Magnetic moments of V3CP (Cmcm)

The starting structure is Materials Project mp-1080573.

Method
VASP relaxed the atoms and the lattice in PBE, with PBE PAW potentials (C, P, V_pv), a 520 eV cutoff, Gaussian smearing of 0.1 eV and 9×9×4 k-points along the computed cell's own vectors. The spins are collinear and spin–orbit coupling is left out, so no moment has an orbital part. An atom's moment is the part within a sphere round it, so the atoms' moments needn't add up to the cell's.

Computing times, on virtual CPUs of a shared Intel Xeon server
Method | k-points | Work | Runs | Total CPU time
PBE (VASP) | 9×9×4 | 1 cell of 10 atoms, relaxed | 7 | 3.8 h
A total includes any relaxation, mostly from another method's geometry, and further runs for band edges, spin states, other properties or references, whose cells and meshes can differ.

The PBE formation energy is against the pure elements, each relaxed by the same method, and has no fitted corrections. In a test on known compounds, such values lay typically 0.05 eV per atom from measured enthalpies, and over 0.18 in one case of ten. It doesn't show whether the crystal is stable against other compounds.

Results
Net spin moment of the 10-atom cell: PBE gives 0.00 μB
Formation energy: PBE gives −0.713 eV/atom
Volume: PBE gives 11.36 Å³ per atom

In PBE the state given has no atom with a moment of 0.1 μB or more, and no gap or one of under 0.1 eV. Its spins started with sizes of 2.5 μB on V. The crystal was first relaxed from a start with parallel spins, and two other patterns of signs were then tried at that geometry. Both ended with much the same moments as the first. An order that wasn't tried may lie lower. The relaxation kept the symmetry of the atoms and their starting spins. Any distortions of under 0.02 Å were then averaged out.

Structure
The crystal is orthorhombic, Cmcm (No. 63), with a = 3.121 Å, b = 9.677 Å, c = 7.523 Å. These and the sites are of the conventional cell, and the computed one has 10 atoms.

Element | Site | Position | Spin moment in PBE (μB)
C | 4a | 0, 0, 0 | 0.00
P | 4c | 0, 0.7471, 1/4 | 0.00
V | 8f | 0, 0.3655, 0.0547 | 0.00
V | 4c | 0, 0.0654, 1/4 | 0.00